Relaxed structures: Ni2Zn3Si

Hydrostatic pressure was applied to Ni2Zn3Si. The atoms and the lattice relaxed at each pressure.

Ni2Zn3Si (Fd-3m), at 3 GPa, relaxed in PBE (VASP):
{"group": "Fd-3m", "origin": 2, "cell": {"a": 10.658}, "sites": [["Ni", "32e", 0.0386, 0.0386, 0.2114], ["Si", "16c", 0, 0, 0], ["Zn", "48f", 0.0615, 0.375, 0.875]]}

Ni2Zn3Si (Fd-3m), at 6 GPa, relaxed in PBE (VASP):
{"group": "Fd-3m", "origin": 2, "cell": {"a": 10.589}, "sites": [["Ni", "32e", 0.0385, 0.0385, 0.2115], ["Si", "16c", 0, 0, 0], ["Zn", "48f", 0.0612, 0.375, 0.875]]}

Ni2Zn3Si (Fd-3m), at 9 GPa, relaxed in PBE (VASP):
{"group": "Fd-3m", "origin": 2, "cell": {"a": 10.526}, "sites": [["Ni", "32e", 0.0385, 0.0385, 0.2115], ["Si", "16c", 0, 0, 0], ["Zn", "48f", 0.061, 0.375, 0.875]]}
